Relaxed structures: Sn2Ge4SeTe5

In Sn2Ge4SeTe5, one Sn atom in 6 (3-fold site) was replaced by Ag, Sb or Bi. All runs used one cell of 36 atoms, in which the atoms and the lattice relaxed.

Ag substituting for Sn (3-fold site) in Sn2Ge4SeTe5 (P3m1), 1 in 6, relaxed in PBEsol (GPAW):
{"group": "P31m", "cell": {"a": 7.253, "c": 20.671}, "sites": [["Ag", "1a", 0, 0, 0.8541], ["Ge", "1a", 0, 0, 0.3305], ["Ge", "2b", "1/3", "2/3", 0.3306], ["Ge", "3c", 0, 0.3305, 0.4948], ["Ge", "3c", 0, 0.3332, 0.0016], ["Ge", "3c", 0, 0.6669, 0.166], ["Se", "3c", 0, 0.6736, 0.9247], ["Sn", "2b", "1/3", "2/3", 0.8537], ["Sn", "3c", 0, 0.6599, 0.671], ["Te", "1a", 0, 0, 0.0801], ["Te", "1a", 0, 0, 0.5708], ["Te", "2b", "1/3", "2/3", 0.0787], ["Te", "2b", "1/3", "2/3", 0.5698], ["Te", "3c", 0, 0.3219, 0.7583], ["Te", "3c", 0, 0.3331, 0.2431], ["Te", "3c", 0, 0.6666, 0.4067]]}

Sb substituting for Sn (3-fold site) in Sn2Ge4SeTe5 (P3m1), 1 in 6, relaxed in PBEsol (GPAW):
{"group": "P31m", "cell": {"a": 7.219, "c": 21.308}, "sites": [["Ge", "1a", 0, 0, 0.3317], ["Ge", "2b", "1/3", "2/3", 0.3322], ["Ge", "3c", 0, 0.3336, 0.0072], ["Ge", "3c", 0, 0.3342, 0.4933], ["Ge", "3c", 0, 0.6666, 0.1701], ["Sb", "1a", 0, 0, 0.8527], ["Se", "3c", 0, 0.6722, 0.9265], ["Sn", "2b", "1/3", "2/3", 0.853], ["Sn", "3c", 0, 0.667, 0.6673], ["Te", "1a", 0, 0, 0.0802], ["Te", "1a", 0, 0, 0.5674], ["Te", "2b", "1/3", "2/3", 0.0801], ["Te", "2b", "1/3", "2/3", 0.5667], ["Te", "3c", 0, 0.3296, 0.7552], ["Te", "3c", 0, 0.3327, 0.243], ["Te", "3c", 0, 0.667, 0.4054]]}

Bi substituting for Sn (3-fold site) in Sn2Ge4SeTe5 (P3m1), 1 in 6, relaxed in PBEsol (GPAW):
{"group": "P31m", "cell": {"a": 7.227, "c": 21.363}, "sites": [["Bi", "1a", 0, 0, 0.8521], ["Ge", "1a", 0, 0, 0.3316], ["Ge", "2b", "1/3", "2/3", 0.3324], ["Ge", "3c", 0, 0.3335, 0.0086], ["Ge", "3c", 0, 0.3351, 0.4927], ["Ge", "3c", 0, 0.6672, 0.1709], ["Se", "3c", 0, 0.6642, 0.9281], ["Sn", "2b", "1/3", "2/3", 0.8535], ["Sn", "3c", 0, 0.6698, 0.666], ["Te", "1a", 0, 0, 0.0813], ["Te", "1a", 0, 0, 0.5661], ["Te", "2b", "1/3", "2/3", 0.081], ["Te", "2b", "1/3", "2/3", 0.5658], ["Te", "3c", 0, 0.3325, 0.7532], ["Te", "3c", 0, 0.333, 0.2434], ["Te", "3c", 0, 0.6672, 0.4051]]}
